Relaxed structures: PbO

Biaxial strain was applied to a sheet of PbO in its plane. Positive strain is tensile. Only the atoms relaxed in the strained cells.

A sheet of PbO, relaxed in PBE (GPAW):
4
Lattice="4.0288 0 0 0 4.0288 0 0 0 15.3787" pbc="T T F"
Pb 2.014 0 6.491
O 0 0 7.689
O 2.014 2.014 7.689
Pb 0 2.014 8.888

A sheet of PbO, -0.5% biaxial strain in its plane, relaxed in PBE (GPAW):
4
Lattice="4.0086 0 0 0 4.0086 0 0 0 15.3787" pbc="T T F"
Pb 2.004 0 6.483
O 0 0 7.689
O 2.004 2.004 7.689
Pb 0 2.004 8.895

A sheet of PbO, +0.5% biaxial strain in its plane, relaxed in PBE (GPAW):
4
Lattice="4.0489 0 0 0 4.0489 0 0 0 15.3787" pbc="T T F"
Pb 2.024 0 6.499
O 0 0 7.689
O 2.024 2.024 7.689
Pb 0 2.024 8.88

A sheet of PbO, +1% biaxial strain in its plane, relaxed in PBE (GPAW):
4
Lattice="4.069 0 0 0 4.069 0 0 0 15.3787" pbc="T T F"
Pb 2.035 0 6.506
O 0 0 7.689
O 2.035 2.035 7.689
Pb 0 2.035 8.872
